Relaxed structures: CuAl4

In CuAl4, every Cu atom was replaced by Ag or Pt. Each began in the structure of CuAl4, and the atoms and the lattice relaxed within its symmetry.

CuAl4 (I4/mmm), relaxed in PBE+rVV10L (VASP):
{"group": "I4/mmm", "cell": {"a": 2.838, "c": 18.892}, "sites": [["Al", "4e", 0, 0, 0.089], ["Al", "4e", 0, 0, 0.3032], ["Cu", "2b", 0, 0, 0.5]]}

AgAl4 (I4/mmm), relaxed in PBE+rVV10L (VASP):
{"group": "I4/mmm", "cell": {"a": 2.9, "c": 19.673}, "sites": [["Ag", "2b", 0, 0, 0.5], ["Al", "4e", 0, 0, 0.1006], ["Al", "4e", 0, 0, 0.2997]]}

AgAl4 (I4/mmm), relaxed in PBE (CP2K):
{"group": "I4/mmm", "cell": {"a": 2.903, "c": 19.759}, "sites": [["Ag", "2b", 0, 0, 0.5], ["Al", "4e", 0, 0, 0.1011], ["Al", "4e", 0, 0, 0.2993]]}

PtAl4 (I4/mmm), relaxed in PBE+rVV10L (VASP):
{"group": "I4/mmm", "cell": {"a": 2.856, "c": 19.295}, "sites": [["Al", "4e", 0, 0, 0.0915], ["Al", "4e", 0, 0, 0.3039], ["Pt", "2b", 0, 0, 0.5]]}

PtAl4 (I4/mmm), relaxed in PBE (CP2K):
{"group": "I4/mmm", "cell": {"a": 2.86, "c": 19.341}, "sites": [["Al", "4e", 0, 0, 0.0914], ["Al", "4e", 0, 0, 0.3038], ["Pt", "2b", 0, 0, 0.5]]}

AgAl4 (I4/mmm), held on the lattice of CuAl4, relaxed in PBE+rVV10L (VASP):
{"group": "I4/mmm", "cell": {"a": 2.839, "c": 18.892}, "sites": [["Ag", "2b", 0, 0, 0.5], ["Al", "4e", 0, 0, 0.1004], ["Al", "4e", 0, 0, 0.2997]]}

AgAl4 (I4/mmm), held on the lattice of CuAl4, relaxed in r2SCAN (our DFT code):
{"group": "I4/mmm", "cell": {"a": 2.814, "c": 18.702}, "sites": [["Ag", "2b", 0, 0, 0.5], ["Al", "4e", 0, 0, 0.1007], ["Al", "4e", 0, 0, 0.2996]]}

AgAl4 (I4/mmm), held on the lattice of CuAl4, relaxed in PBE (CP2K):
{"group": "I4/mmm", "cell": {"a": 2.839, "c": 18.962}, "sites": [["Ag", "2b", 0, 0, 0.5], ["Al", "4e", 0, 0, 0.1009], ["Al", "4e", 0, 0, 0.2995]]}
